Relaxed structures: Li2Pt7Pd7

Biaxial strain was applied to Li2Pt7Pd7 in the (010) plane. Positive strain is tensile. Indices refer to the conventional cell of the ordered crystal (Cm). On the cubic axes of the simpler crystal in which Pd and Pt aren't told apart, (010) is of the type {110}. The atoms and the rest of the lattice relaxed, so that the only stress is the imposed one.

Li2Pt7Pd7 (Cm), -1.6% biaxial strain in the (010) plane, relaxed in PBE (Quantum ESPRESSO):
{"group": "Cm", "cell": {"a": 9.442, "b": 5.611, "c": 9.435, "beta": 109.21}, "sites": [["Li", "2a", 0.0009, 0.5, 0.4992], ["Li", "2a", 0.4987, 0.5, 0.0008], ["Pd", "2a", 0.0009, 0, 0.4995], ["Pd", "2a", 0.2497, 0.5, 0.2504], ["Pd", "2a", 0.4992, 0, 0.0009], ["Pd", "4b", 0.2512, 0.2489, 0.4987], ["Pd", "4b", 0.4993, 0.2504, 0.2505], ["Pt", "2a", 0.2479, 0, 0.2485], ["Pt", "2a", 0.2506, 0, 0.7495], ["Pt", "2a", 0.2519, 0.5, 0.751], ["Pt", "4b", 0.0007, 0.2498, 0.7495], ["Pt", "4b", 0.2489, 0.2492, 0.0014]]}

Li2Pt7Pd7 (Cm), -0.8% biaxial strain in the (010) plane, relaxed in PBE (Quantum ESPRESSO):
{"group": "Cm", "cell": {"a": 9.519, "b": 5.564, "c": 9.512, "beta": 109.21}, "sites": [["Li", "2a", 0.0008, 0.5, 0.4993], ["Li", "2a", 0.4988, 0.5, 0.0007], ["Pd", "2a", 0.001, 0, 0.4997], ["Pd", "2a", 0.2497, 0.5, 0.2503], ["Pd", "2a", 0.4991, 0, 0.0008], ["Pd", "4b", 0.2513, 0.249, 0.4987], ["Pd", "4b", 0.4992, 0.2504, 0.2505], ["Pt", "2a", 0.2479, 0, 0.2483], ["Pt", "2a", 0.2506, 0, 0.7496], ["Pt", "2a", 0.252, 0.5, 0.7511], ["Pt", "4b", 0.0007, 0.2498, 0.7495], ["Pt", "4b", 0.2489, 0.2493, 0.0014]]}

Li2Pt7Pd7 (Cm), +0.8% biaxial strain in the (010) plane, relaxed in PBE (Quantum ESPRESSO):
{"group": "Cm", "cell": {"a": 9.673, "b": 5.488, "c": 9.665, "beta": 109.21}, "sites": [["Li", "2a", 0.0011, 0, 0.9997], ["Li", "2a", 0.4994, 0, 0.5004], ["Pd", "2a", 0.0009, 0.5, 0.9997], ["Pd", "2a", 0.2503, 0, 0.7499], ["Pd", "2a", 0.4989, 0.5, 0.4998], ["Pd", "4b", 0.0007, 0.2496, 0.7496], ["Pd", "4b", 0.2488, 0.251, 0.5011], ["Pt", "2a", 0.248, 0, 0.2484], ["Pt", "2a", 0.2495, 0.5, 0.2501], ["Pt", "2a", 0.2522, 0.5, 0.7523], ["Pt", "4b", 0.251, 0.2506, 0.9988], ["Pt", "4b", 0.4993, 0.2502, 0.2503]]}

Li2Pt7Pd7 (Cm), +1.6% biaxial strain in the (010) plane, relaxed in PBE (Quantum ESPRESSO):
{"group": "Cm", "cell": {"a": 9.75, "b": 5.457, "c": 9.742, "beta": 109.21}, "sites": [["Li", "2a", 0.0009, 0, 0.9998], ["Li", "2a", 0.4995, 0, 0.5002], ["Pd", "2a", 0.0009, 0.5, 0.9999], ["Pd", "2a", 0.2502, 0, 0.7501], ["Pd", "2a", 0.4989, 0.5, 0.4995], ["Pd", "4b", 0.0007, 0.2496, 0.7497], ["Pd", "4b", 0.2489, 0.2509, 0.501], ["Pt", "2a", 0.248, 0, 0.2481], ["Pt", "2a", 0.2495, 0.5, 0.25], ["Pt", "2a", 0.2522, 0.5, 0.7526], ["Pt", "4b", 0.251, 0.2506, 0.9989], ["Pt", "4b", 0.4994, 0.2502, 0.2503]]}

Li2Pt7Pd7 (Cm), +1.6% biaxial strain in the (010) plane, other dimensions held, relaxed in PBE (Quantum ESPRESSO):
{"group": "Cm", "cell": {"a": 9.75, "b": 5.523, "c": 9.742, "beta": 109.21}, "sites": [["Li", "2a", 0.0012, 0, 0.9998], ["Li", "2a", 0.4992, 0, 0.5001], ["Pd", "2a", 0.0012, 0.5, 0], ["Pd", "2a", 0.2503, 0, 0.7502], ["Pd", "2a", 0.4986, 0.5, 0.4994], ["Pd", "4b", 0.0008, 0.2495, 0.7498], ["Pd", "4b", 0.2486, 0.2511, 0.5009], ["Pt", "2a", 0.2479, 0, 0.248], ["Pt", "2a", 0.2494, 0.5, 0.2499], ["Pt", "2a", 0.2524, 0.5, 0.7528], ["Pt", "4b", 0.2513, 0.2507, 0.999], ["Pt", "4b", 0.4993, 0.2503, 0.2502]]}
